Tetragonal CdIn8 from first principles

CdIn8 was derived from AuIn8 (I4/mmm) by replacing Au by Cd.

The geometry is from PBEsol (GPAW, 550 eV cutoff) under symmetry constraints. Values from the machine-learned potential SevenNet-l3i5 and r2SCAN (VASP) follow a separate relaxation.

Computing times, on virtual CPUs of a shared AMD EPYC server
Method | k-points | One run
PBEsol (GPAW) | 7×7×7 | 2.7 min on 4 CPUs
MS-B86bl (VASP) | 7×7×7 | not given
r2SCAN (VASP) | 7×7×7 | not given
SevenNet-l3i5 | n/a | under 1 s on 1 CPU
One run is the wall time to compute the 9-atom cell from scratch, at fixed geometry with those k-points, plus any analysis of its bands, orbitals and charges, which differs between methods.

The density of states is a broadened average over interpolated bands, and can be 20% or more from the value at the Fermi level itself.

The crystal is tetragonal (I4/mmm). Its primitive cell in JSON:
{"lattice_angstrom": [[-4.963, 4.963, 2.2606], [4.963, -4.963, 2.2606], [4.963, 4.963, -2.2606]], "species": ["In", "In", "In", "In", "In", "In", "In", "In", "Cd"], "fractional": [[0.3365, 0.3365, 0.6731], [0.6635, 0.6635, 0.3269], [0.3365, 0.6635, 0.0], [0.6635, 0.3365, 0.0], [0.0, 0.3304, 0.3304], [0.0, 0.6696, 0.6696], [0.3304, 0.0, 0.3304], [0.6696, 0.0, 0.6696], [0.0, 0.0, 0.0]]}

Formation energy (eV/atom): PBEsol gives 0.011, SevenNet-l3i5 gives 0.008, r2SCAN gives 0.011
Volume per atom (Å³): PBEsol gives 24.75, SevenNet-l3i5 gives 27.44, r2SCAN gives 25.82
Density of states at E_F (states/eV per atom): PBEsol gives 0.41, r2SCAN gives 0.39

It has no band gap in PBEsol, and the states at the Fermi level are mainly In p and In s. With 10×10×10 k-points in place of 7×7×7, PBEsol gives a density of states at E_F of 0.45 states/eV per atom.

At 0 K, SevenNet-l3i5 finds a vibration that is very soft or unstable.